Relaxed structures: GaAlAs2

One point defect at a time was put into GaAlAs2: Al vacancy; Ga-on-As antisite; Al interstitial. The perfect cell has 32 atoms. Its lattice was held, and the atoms relaxed.

A neutral Al vacancy in GaAlAs2 (P-4m2), 32-atom cell, relaxed in LDA (GPAW):
{"group": "I-42m", "cell": {"a": 11.276, "c": 11.255}, "sites": [["Al", "2b", 0, 0, 0.5], ["Al", "4c", 0, 0.5, 0], ["Al", "8i", 0.2409, 0.2409, 0.0013], ["As", "8i", 0.1077, 0.1077, 0.1178], ["As", "8i", 0.1289, 0.1289, 0.6217], ["As", "16j", 0.124, 0.3724, 0.8743], ["Ga", "16j", 0.0027, 0.2452, 0.2494]]}

A neutral Ga-on-As antisite in GaAlAs2 (P-4m2), 32-atom cell, spin-polarized, relaxed in LDA (GPAW):
{"group": "Fmm2", "cell": {"a": 15.947, "b": 15.947, "c": 11.255}, "sites": [["Al", "8d", 0.1218, 0, 0.6348], ["Al", "8d", 0.127, 0, 0.1244], ["Al", "16e", 0.1247, 0.2489, 0.6229], ["As", "4a", 0, 0, 0.0017], ["As", "8b", 0.25, 0.25, 0.4999], ["As", "8c", 0, 0.2489, 0.4986], ["As", "8d", 0.2447, 0, 0.5007], ["As", "16e", 0.125, 0.1264, 0.753], ["As", "16e", 0.1254, 0.1262, 0.2461], ["Ga", "4a", 0, 0, 0.4918], ["Ga", "8c", 0, 0.1233, 0.3729], ["Ga", "8c", 0, 0.1252, 0.8779], ["Ga", "16e", 0.248, 0.1252, 0.3751]]}

A neutral Al interstitial in GaAlAs2 (P-4m2), 32-atom cell, relaxed in LDA (GPAW):
33
Lattice="-5.6273 -5.638 -5.638 -5.6273 -5.638 5.638 -5.6273 5.638 5.638" pbc="T T T"
Al -5.676 -2.871 -2.867
As -7.082 -7.087 -1.478
As -7.057 -1.461 -1.46
As -9.834 -4.327 -1.414
Ga -8.477 -2.839 -0.053
Al -5.689 -0.072 -0.023
As -9.925 -7.098 1.359
Ga -7.143 -7.029 1.428
As -7.075 -4.239 1.354
As -9.897 -1.458 1.357
As -4.27 -1.462 1.361
As -7.082 1.341 1.37
Al -11.316 -2.842 2.747
Ga -2.844 -0.051 2.736
Al -5.663 -2.86 2.766
Ga -8.471 -0.083 2.768
Al -5.586 2.691 2.845
Ga -8.617 -5.542 2.915
As -9.834 1.405 4.13
As -7.053 -1.462 4.178
As -7.075 4.173 4.218
As -9.995 -4.165 4.292
Al -14.182 -2.949 5.508
Al -11.214 0.026 5.51
Ga -8.439 -2.839 5.618
Al -5.676 -0.048 5.585
Ga -8.477 2.766 5.618
Al -5.663 5.585 5.597
As -7.053 -4.279 6.995
As -9.87 -1.452 7.005
As -7.057 1.359 6.996
Ga -8.444 -0.06 8.397
As -9.932 1.303 9.76
